Relaxed structures: InAlO3

Biaxial strain was applied to InAlO3 in the (0001) plane. Positive strain is tensile. Indices refer to the conventional cell of the ordered crystal (R3c). The atoms and the rest of the lattice relaxed, so that the only stress is the imposed one.

InAlO3 (R3c), +1.5% biaxial strain in the (0001) plane, relaxed in PBE (VASP):
{"group": "R3c", "cell": {"a": 5.277, "c": 13.383}, "sites": [["Al", "6a", 0, 0, 0.1484], ["In", "6a", 0, 0, 0.3703], ["O", "18b", 0.0107, 0.3991, 0.9104]]}

InAlO3 (R3c), +3% biaxial strain in the (0001) plane, relaxed in PBE (VASP):
{"group": "R3c", "cell": {"a": 5.355, "c": 13.258}, "sites": [["Al", "6a", 0, 0, 0.1477], ["In", "6a", 0, 0, 0.3711], ["O", "18b", 0.011, 0.3979, 0.9104]]}

InAlO3 (R3c), +4.5% biaxial strain in the (0001) plane, relaxed in PBE (VASP):
{"group": "R3c", "cell": {"a": 5.433, "c": 13.142}, "sites": [["Al", "6a", 0, 0, 0.1471], ["In", "6a", 0, 0, 0.3717], ["O", "18b", 0.0113, 0.3968, 0.9104]]}

InAlO3 (R3c), +4.5% biaxial strain in the (0001) plane, other dimensions held, relaxed in PBE (VASP):
{"group": "R3c", "cell": {"a": 5.433, "c": 13.516}, "sites": [["Al", "6a", 0, 0, 0.3532], ["In", "6a", 0, 0, 0.1319], ["O", "18b", 0.0623, 0.3446, 0.4216]]}
